Relaxed structures: HgTe

In HgTe, a fraction x of the Te atoms was replaced by Se. Every composition used one cell of 8 atoms with 4 of these sites, and the atoms and the lattice relaxed.

HgTe (F-43m), relaxed in vdW-DF3-opt1 (Quantum ESPRESSO):
{"group": "F-43m", "cell": {"a": 6.562}, "sites": [["Hg", "4a", 0, 0, 0], ["Te", "4d", 0.25, 0.25, 0.75]]}

HgTe (F-43m), relaxed in HSE06 (VASP):
{"group": "F-43m", "cell": {"a": 6.569}, "sites": [["Hg", "4a", 0, 0, 0], ["Te", "4d", 0.25, 0.25, 0.75]]}

HgTe (F-43m), relaxed in N12-SX (VASP):
{"group": "F-43m", "cell": {"a": 6.571}, "sites": [["Hg", "4a", 0, 0, 0], ["Te", "4d", 0.25, 0.25, 0.75]]}

HgTe (F-43m), relaxed in optB88-vdW (SIESTA):
{"group": "F-43m", "cell": {"a": 6.547}, "sites": [["Hg", "4a", 0, 0, 0], ["Te", "4d", 0.25, 0.25, 0.75]]}

Hg4Te3Se (P-43m), relaxed in PBEsol (our DFT code):
{"group": "P-43m", "cell": {"a": 6.418}, "sites": [["Hg", "4e", 0.2422, 0.2422, 0.2422], ["Se", "1a", 0, 0, 0], ["Te", "3c", 0, 0.5, 0.5]]}

Hg4Te3Se (P-43m), relaxed in PBEsol+D3(BJ) (VASP):
{"group": "P-43m", "cell": {"a": 6.349}, "sites": [["Hg", "4e", 0.2422, 0.2422, 0.2422], ["Se", "1a", 0, 0, 0], ["Te", "3c", 0, 0.5, 0.5]]}

Hg4Te3Se (P-43m), relaxed in HSE06 (VASP):
{"group": "P-43m", "cell": {"a": 6.475}, "sites": [["Hg", "4e", 0.2425, 0.2425, 0.2425], ["Se", "1a", 0, 0, 0], ["Te", "3c", 0, 0.5, 0.5]]}

Hg4Te3Se (P-43m), relaxed in optB88-vdW (SIESTA):
{"group": "P-43m", "cell": {"a": 6.451}, "sites": [["Hg", "4e", 0.2418, 0.2418, 0.2418], ["Se", "1a", 0, 0, 0], ["Te", "3c", 0, 0.5, 0.5]]}

Hg2TeSe (P-4m2), relaxed in PBEsol (our DFT code):
{"group": "P-4m2", "cell": {"a": 4.474, "c": 6.317}, "sites": [["Hg", "2g", 0, 0.5, 0.2345], ["Se", "1b", 0.5, 0.5, 0], ["Te", "1d", 0, 0, 0.5]]}

Hg2TeSe (P-4m2), relaxed in PBEsol+D3(BJ) (VASP):
{"group": "P-4m2", "cell": {"a": 4.431, "c": 6.248}, "sites": [["Hg", "2g", 0, 0.5, 0.2345], ["Se", "1b", 0.5, 0.5, 0], ["Te", "1d", 0, 0, 0.5]]}

Hg2TeSe (P-4m2), relaxed in vdW-DF3-opt1 (Quantum ESPRESSO):
{"group": "P-4m2", "cell": {"a": 4.507, "c": 6.361}, "sites": [["Hg", "2g", 0, 0.5, 0.2336], ["Se", "1b", 0.5, 0.5, 0], ["Te", "1d", 0, 0, 0.5]]}

Hg2TeSe (P-4m2), relaxed in HSE06 (VASP):
{"group": "P-4m2", "cell": {"a": 4.515, "c": 6.369}, "sites": [["Hg", "2g", 0, 0.5, 0.2352], ["Se", "1b", 0.5, 0.5, 0], ["Te", "1d", 0, 0, 0.5]]}

Hg2TeSe (P-4m2), relaxed in N12-SX (VASP):
{"group": "P-4m2", "cell": {"a": 4.518, "c": 6.375}, "sites": [["Hg", "2g", 0, 0.5, 0.2356], ["Se", "1b", 0.5, 0.5, 0], ["Te", "1d", 0, 0, 0.5]]}

Hg2TeSe (P-4m2), relaxed in optB88-vdW (SIESTA):
{"group": "P-4m2", "cell": {"a": 4.547, "c": 6.211}, "sites": [["Hg", "2g", 0, 0.5, 0.2328], ["Se", "1b", 0.5, 0.5, 0], ["Te", "1d", 0, 0, 0.5]]}

Hg4TeSe3 (P-43m), relaxed in PBEsol (our DFT code):
{"group": "P-43m", "cell": {"a": 6.23}, "sites": [["Hg", "4e", 0.2423, 0.2423, 0.7577], ["Se", "3d", 0, 0, 0.5], ["Te", "1b", 0.5, 0.5, 0.5]]}

Hg4TeSe3 (P-43m), relaxed in PBEsol+D3(BJ) (VASP):
{"group": "P-43m", "cell": {"a": 6.171}, "sites": [["Hg", "4e", 0.2423, 0.2423, 0.7577], ["Se", "3d", 0, 0, 0.5], ["Te", "1b", 0.5, 0.5, 0.5]]}

Hg4TeSe3 (P-43m), relaxed in r2SCAN (our DFT code):
{"group": "P-43m", "cell": {"a": 6.283}, "sites": [["Hg", "4e", 0.2424, 0.2424, 0.7576], ["Se", "3d", 0, 0, 0.5], ["Te", "1b", 0.5, 0.5, 0.5]]}

Hg4TeSe3 (P-43m), relaxed in HSE06 (VASP):
{"group": "P-43m", "cell": {"a": 6.284}, "sites": [["Hg", "4e", 0.2427, 0.2427, 0.7573], ["Se", "3d", 0, 0, 0.5], ["Te", "1b", 0.5, 0.5, 0.5]]}

Hg4TeSe3 (P-43m), relaxed in optB88-vdW (SIESTA):
{"group": "P-43m", "cell": {"a": 6.265}, "sites": [["Hg", "4e", 0.2416, 0.2416, 0.7584], ["Se", "3d", 0, 0, 0.5], ["Te", "1b", 0.5, 0.5, 0.5]]}

HgSe (F-43m), relaxed in PBEsol+D3(BJ) (VASP):
{"group": "F-43m", "cell": {"a": 6.081}, "sites": [["Hg", "4a", 0, 0, 0], ["Se", "4d", 0.25, 0.25, 0.75]]}

HgSe (F-43m), relaxed in N12-SX (VASP):
{"group": "F-43m", "cell": {"a": 6.189}, "sites": [["Hg", "4a", 0, 0, 0], ["Se", "4d", 0.25, 0.25, 0.75]]}

HgSe (F-43m), relaxed in optB88-vdW (SIESTA):
{"group": "F-43m", "cell": {"a": 6.176}, "sites": [["Hg", "4a", 0, 0, 0], ["Se", "4d", 0.25, 0.25, 0.75]]}
